Computed properties of RhNiTi2Al4 (Imm2)

This crystal was modelled from RhNiCu2Al4 (Amm2; itself made from AlCu by substitution) by rearranging the Ni and Cu atoms into a pattern of space group Imm2, then replacing Cu by Ti.

Method
The geometry is from r2SCAN (500 eV cutoff) under symmetry constraints. Single-point runs followed with the hybrid HSE06. Values from PBEsol follow a separate relaxation.

Computing times, on virtual CPUs of a shared AMD EPYC server
Method | k-points | One run
r2SCAN | 6×6×6 | 3.1 min on 1 CPU
PBEsol | 6×6×6 | 2 min on 1 CPU
r2SCAN (second run) | 6×6×6 | 1.8 min on 1 CPU
HSE06 | 6×6×6 | 3.5 min on 8 CPUs
One run is the wall time to compute the 16-atom cell from scratch, at fixed geometry with those k-points, plus any analysis of its bands, orbitals and charges, which differs between methods.

The properties listed below are for a state with no moment on Ni. HSE06 tends to make a metal's bands too wide and its moments too large, so a GGA is often nearer to measurement. The density of states is a broadened average over interpolated bands, and can be 20% or more from the value at the Fermi level itself.

Structure
The crystal is orthorhombic (Imm2). Its primitive cell in POSCAR format:
RhNiTi2Al4
1.0
-6.1229 0 0
0 -5.8467 0
-3.0615 2.9234 6.4127
Al Ni Ti Rh
8 2 4 2
Direct
0.7323 0.003 0.5233
0.2444 0.003 0.5233
0.7323 0.5203 0.5233
0.2444 0.5203 0.5233
0.4725 0.2584 0.9929
0.0345 0.2584 0.9929
0.4725 0.7346 0.9929
0.0345 0.7346 0.9929
0.1047 0.6453 0.2905
0.3826 0.3674 0.7349
0.6289 0.6211 0.2422
0.6336 0.1164 0.2328
0.1156 0.1344 0.2688
0.8644 0.3856 0.7713
0.8686 0.8814 0.7627
0.3713 0.8787 0.7573

Properties
Property | r2SCAN | HSE06 | PBEsol
Formation energy (eV/atom) | −0.565 | n/a | −0.534
Volume per atom (Å³) | 14.35 | n/a | 14.20
Bulk modulus (GPa) | n/a | n/a | 142
Density of states within 0.4 eV of E_F (states/eV per atom) | 0.63 | 0.43 | 0.69
Shear modulus (GPa) | n/a | n/a | 49

It has no band gap in r2SCAN. It has none in HSE06 either. The machine-learned potential SevenNet-0 disagrees on the shear modulus, giving 30 GPa.

Stability
At 0 K, PBEsol finds no imaginary vibration at the zone centre.